In5Ga2P5As2 (R3m)

The starting structure is that of InP (F-43m), with 2/7 of the P replaced by As and 2/7 of the In replaced by Ga in one ordered arrangement.

Structure relaxed by HSE06 in our DFT code. Relaxed separately: r2SCAN (our DFT code) and the machine-learned potential PET-MAD-S 1.6.

Computing times, on virtual CPUs of a shared AMD EPYC server
Method | k-points | One run
HSE06 (our DFT code) | 4×4×4 | 2.6 min on 4 CPUs
r2SCAN (our DFT code) | 7×7×7 | 3.4 min on 2 CPUs
SCAN+rVV10 (VASP) | 7×7×7 | not given
r2SCAN+D3(BJ)-ATM (our DFT code) | 7×7×7 | 1.9 min on 2 CPUs
RS-DDH (our DFT code) | 4×4×4 | 2 min on 4 CPUs
PET-MAD-S 1.6 | n/a | under 1 s on 1 CPU
One run is the wall time to compute the 14-atom cell from scratch, at fixed geometry with those k-points, plus any analysis of its bands, orbitals and charges, which differs between methods. One run of RS-DDH (our DFT code) leaves out the run for its permittivity. Semilocal runs correct the energies, forces and stresses of HSE06 (our DFT code) for a coarse k-mesh, and a single run's time leaves them out.

The formation energy's elemental references include orthorhombic P. The HSE06 k-mesh is coarse, which can put its gap about 0.05 eV off.

The crystal is trigonal (R3m). Its primitive cell in extended XYZ format, in Å:
14
Lattice="-2.0636 -3.5743 0 -4.1272 0 0 2.0636 1.1914 -23.6503" pbc="T T T"
P -4.127 -2.383 -21.349
P -2.064 -1.191 -14.308
P 0 0 -7.634
P -2.064 -1.191 -4.21
P -4.127 -2.383 -0.768
Ga 0 0 -0.066
Ga 0 0 -10
As 0 0 -17.849
As -4.127 -2.383 -10.783
In 0 0 -20.477
In -2.064 -1.191 -16.854
In -4.127 -2.383 -13.427
In -2.064 -1.191 -6.76
In -4.127 -2.383 -3.329

Property | Method and value
Band gap (eV) | HSE06 gives 0.91, r2SCAN gives 0.53
Formation energy (eV/atom) | HSE06 gives −0.361, r2SCAN gives −0.386, PET-MAD-S 1.6 gives −0.384
Volume per atom (Å³) | HSE06 gives 24.92, r2SCAN gives 24.91, PET-MAD-S 1.6 gives 24.90
Bulk modulus (GPa) | PET-MAD-S 1.6 gives 64

In HSE06 the gap is direct. Local-orbital LDA in the program CP2K disagrees on the band gap, giving 0.00 eV. PBEsol in our DFT code disagrees on the band gap, giving 0.11 eV. The tight-binding model GFN1-xTB has no result, as it failed a test of convergence.

At 0 K, HSE06 finds no imaginary vibration at the zone centre.